Relaxed structures: Ru2FeSi

In Ru2FeSi, every Ru atom was replaced by Co or Ni. Each began in the structure of Ru2FeSi, and the atoms and the lattice relaxed within its symmetry.

Ni2FeSi (Fm-3m), spin-polarized, unstable to distortion according to a learned potential, relaxed in PBE (VASP):
{"group": "Fm-3m", "cell": {"a": 5.651}, "sites": [["Fe", "4a", 0, 0, 0], ["Ni", "8c", 0.25, 0.25, 0.25], ["Si", "4b", 0, 0, 0.5]]}

Ni2FeSi (Fm-3m), spin-polarized, unstable to distortion according to a learned potential, relaxed in PBEsol (GPAW):
{"group": "Fm-3m", "cell": {"a": 5.588}, "sites": [["Fe", "4a", 0, 0, 0], ["Ni", "8c", 0.25, 0.25, 0.25], ["Si", "4b", 0, 0, 0.5]]}

Ni2FeSi (Fm-3m), spin-polarized, unstable to distortion according to a learned potential, relaxed in r2SCAN (VASP):
{"group": "Fm-3m", "cell": {"a": 5.61}, "sites": [["Fe", "4a", 0, 0, 0], ["Ni", "8c", 0.25, 0.25, 0.25], ["Si", "4b", 0, 0, 0.5]]}

Ni2FeSi (Fm-3m), held on the lattice of Ru2FeSi, spin-polarized, relaxed in PBE (VASP):
{"group": "Fm-3m", "cell": {"a": 5.902}, "sites": [["Fe", "4a", 0, 0, 0], ["Ni", "8c", 0.25, 0.25, 0.25], ["Si", "4b", 0, 0, 0.5]]}

Ni2FeSi (Fm-3m), held on the lattice of Ru2FeSi, spin-polarized, relaxed in r2SCAN (VASP):
{"group": "Fm-3m", "cell": {"a": 5.876}, "sites": [["Fe", "4a", 0, 0, 0], ["Ni", "8c", 0.25, 0.25, 0.25], ["Si", "4b", 0, 0, 0.5]]}
